Relaxed structures: TiRhCu4

Superlattices of TiRhCu4 and TiRhNi4 were built with (001) interfaces. Each has n planes of Cu and then n of Ni, and n was varied. Each stands free: its atoms and lattice relaxed, so the two kinds of layer share one in-plane lattice. The two pure crystals are given unstrained, in the same structure.

TiRhCu4 (F-43m), relaxed in PBEsol (our DFT code):
{"group": "F-43m", "cell": {"a": 6.664}, "sites": [["Cu", "16e", 0.1248, 0.1248, 0.6248], ["Rh", "4c", 0.25, 0.25, 0.25], ["Ti", "4a", 0, 0, 0]]}

TiRhCu4 (F-43m), relaxed in SOGGA (VASP):
{"group": "F-43m", "cell": {"a": 6.648}, "sites": [["Cu", "16e", 0.1248, 0.1248, 0.6248], ["Rh", "4c", 0.25, 0.25, 0.25], ["Ti", "4a", 0, 0, 0]]}

TiRhCu4 (F-43m), relaxed in optB88-vdW (VASP):
{"group": "F-43m", "cell": {"a": 6.759}, "sites": [["Cu", "16e", 0.1249, 0.1249, 0.6249], ["Rh", "4c", 0.25, 0.25, 0.25], ["Ti", "4a", 0, 0, 0]]}

TiRhCu4 (F-43m), relaxed in r2SCAN+rVV10 (our DFT code):
{"group": "F-43m", "cell": {"a": 6.669}, "sites": [["Cu", "16e", 0.1248, 0.1248, 0.6248], ["Rh", "4c", 0.25, 0.25, 0.25], ["Ti", "4a", 0, 0, 0]]}

TiRhCu4 (F-43m), relaxed in HISS (our DFT code):
{"group": "F-43m", "cell": {"a": 6.71}, "sites": [["Cu", "16e", 0.1249, 0.1249, 0.6249], ["Rh", "4c", 0.25, 0.25, 0.25], ["Ti", "4a", 0, 0, 0]]}

TiRhCu4 (F-43m), relaxed in HSE06 (our DFT code):
{"group": "F-43m", "cell": {"a": 6.728}, "sites": [["Cu", "16e", 0.1248, 0.1248, 0.6248], ["Rh", "4c", 0.25, 0.25, 0.25], ["Ti", "4a", 0, 0, 0]]}

TiRhCu4 (F-43m), relaxed in WC (SIESTA):
{"group": "F-43m", "cell": {"a": 6.676}, "sites": [["Cu", "16e", 0.1248, 0.1248, 0.6248], ["Rh", "4c", 0.25, 0.25, 0.25], ["Ti", "4a", 0, 0, 0]]}

TiRhCu2Ni2 (Imm2), 1 + 1 superlattice, relaxed in PBEsol (our DFT code):
{"group": "Imm2", "cell": {"a": 4.64, "b": 4.699, "c": 6.597}, "sites": [["Cu", "4c", 0.2491, 0.5, 0.3762], ["Ni", "4d", 0, 0.2504, 0.6264], ["Rh", "2a", 0, 0, 0.2517], ["Ti", "2b", 0, 0.5, 0.993]]}

TiRhCu2Ni2 (Imm2), 1 + 1 superlattice, relaxed in SOGGA (VASP):
{"group": "Imm2", "cell": {"a": 4.63, "b": 4.685, "c": 6.58}, "sites": [["Cu", "4c", 0.2491, 0, 0.6238], ["Ni", "4d", 0, 0.2495, 0.3737], ["Rh", "2b", 0, 0.5, 0.7485], ["Ti", "2a", 0, 0, 0.0065]]}

TiRhCu2Ni2 (Imm2), 1 + 1 superlattice, relaxed in optB88-vdW (VASP):
{"group": "Imm2", "cell": {"a": 4.695, "b": 4.768, "c": 6.682}, "sites": [["Cu", "4c", 0.249, 0, 0.6236], ["Ni", "4d", 0, 0.2499, 0.3731], ["Rh", "2b", 0, 0.5, 0.7477], ["Ti", "2a", 0, 0, 0.0088]]}

TiRhCu2Ni2 (Imm2), 1 + 1 superlattice, relaxed in r2SCAN+rVV10 (our DFT code):
{"group": "Imm2", "cell": {"a": 4.643, "b": 4.699, "c": 6.6}, "sites": [["Cu", "4c", 0.249, 0, 0.6238], ["Ni", "4d", 0, 0.2496, 0.3735], ["Rh", "2b", 0, 0.5, 0.7486], ["Ti", "2a", 0, 0, 0.0069]]}

TiRhCu2Ni2 (Imm2), 1 + 1 superlattice, relaxed in HISS (our DFT code):
{"group": "Imm2", "cell": {"a": 4.616, "b": 4.754, "c": 6.609}, "sites": [["Cu", "4c", 0.248, 0, 0.6229], ["Ni", "4d", 0, 0.2502, 0.3711], ["Rh", "2b", 0, 0.5, 0.7446], ["Ti", "2a", 0, 0, 0.0174]]}

TiRhCu2Ni2 (Imm2), 1 + 1 superlattice, relaxed in HSE06 (our DFT code):
{"group": "Imm2", "cell": {"a": 4.64, "b": 4.756, "c": 6.634}, "sites": [["Cu", "4c", 0.2484, 0, 0.6231], ["Ni", "4d", 0, 0.25, 0.3718], ["Rh", "2b", 0, 0.5, 0.7454], ["Ti", "2a", 0, 0, 0.0147]]}

TiRhCu2Ni2 (Imm2), 1 + 1 superlattice, relaxed in WC (SIESTA):
{"group": "Imm2", "cell": {"a": 4.647, "b": 4.71, "c": 6.612}, "sites": [["Cu", "4c", 0.249, 0, 0.6237], ["Ni", "4d", 0, 0.2498, 0.3732], ["Rh", "2b", 0, 0.5, 0.7487], ["Ti", "2a", 0, 0, 0.0075]]}

TiRhCu2Ni2 (P-4m2), 2 + 2 superlattice, relaxed in PBEsol (our DFT code):
{"group": "P-4m2", "cell": {"a": 4.667, "c": 6.598}, "sites": [["Cu", "4k", 0.2499, 0.5, 0.1266], ["Ni", "4j", 0, 0.2488, 0.3787], ["Rh", "2g", 0, 0.5, 0.7499], ["Ti", "1a", 0, 0, 0], ["Ti", "1c", 0.5, 0.5, 0.5]]}

TiRhCu2Ni2 (P-4m2), 2 + 2 superlattice, relaxed in r2SCAN+rVV10 (our DFT code):
{"group": "P-4m2", "cell": {"a": 4.668, "c": 6.602}, "sites": [["Cu", "4k", 0.2499, 0.5, 0.1268], ["Ni", "4j", 0, 0.2486, 0.379], ["Rh", "2g", 0, 0.5, 0.7508], ["Ti", "1a", 0, 0, 0], ["Ti", "1c", 0.5, 0.5, 0.5]]}

TiRhCu2Ni2 (P-4m2), 2 + 2 superlattice, relaxed in WC (SIESTA):
{"group": "P-4m2", "cell": {"a": 4.677, "c": 6.609}, "sites": [["Cu", "4k", 0.2497, 0.5, 0.1264], ["Ni", "4j", 0, 0.2489, 0.378], ["Rh", "2g", 0, 0.5, 0.7489], ["Ti", "1a", 0, 0, 0], ["Ti", "1c", 0.5, 0.5, 0.5]]}

TiRhNi4 (F-43m), relaxed in PBEsol (our DFT code):
{"group": "F-43m", "cell": {"a": 6.539}, "sites": [["Ni", "16e", 0.1244, 0.1244, 0.6244], ["Rh", "4c", 0.25, 0.25, 0.25], ["Ti", "4a", 0, 0, 0]]}

TiRhNi4 (F-43m), relaxed in SOGGA (VASP):
{"group": "F-43m", "cell": {"a": 6.52}, "sites": [["Ni", "16e", 0.1245, 0.1245, 0.6245], ["Rh", "4c", 0.25, 0.25, 0.25], ["Ti", "4a", 0, 0, 0]]}

TiRhNi4 (F-43m), relaxed in optB88-vdW (VASP):
{"group": "F-43m", "cell": {"a": 6.617}, "sites": [["Ni", "16e", 0.1245, 0.1245, 0.6245], ["Rh", "4c", 0.25, 0.25, 0.25], ["Ti", "4a", 0, 0, 0]]}

TiRhNi4 (F-43m), relaxed in r2SCAN+rVV10 (our DFT code):
{"group": "F-43m", "cell": {"a": 6.54}, "sites": [["Ni", "16e", 0.1244, 0.1244, 0.6244], ["Rh", "4c", 0.25, 0.25, 0.25], ["Ti", "4a", 0, 0, 0]]}

TiRhNi4 (F-43m), relaxed in HISS (our DFT code):
{"group": "F-43m", "cell": {"a": 6.521}, "sites": [["Ni", "16e", 0.1242, 0.1242, 0.6242], ["Rh", "4c", 0.25, 0.25, 0.25], ["Ti", "4a", 0, 0, 0]]}

TiRhNi4 (F-43m), relaxed in WC (SIESTA):
{"group": "F-43m", "cell": {"a": 6.558}, "sites": [["Ni", "16e", 0.1245, 0.1245, 0.6245], ["Rh", "4c", 0.25, 0.25, 0.25], ["Ti", "4a", 0, 0, 0]]}
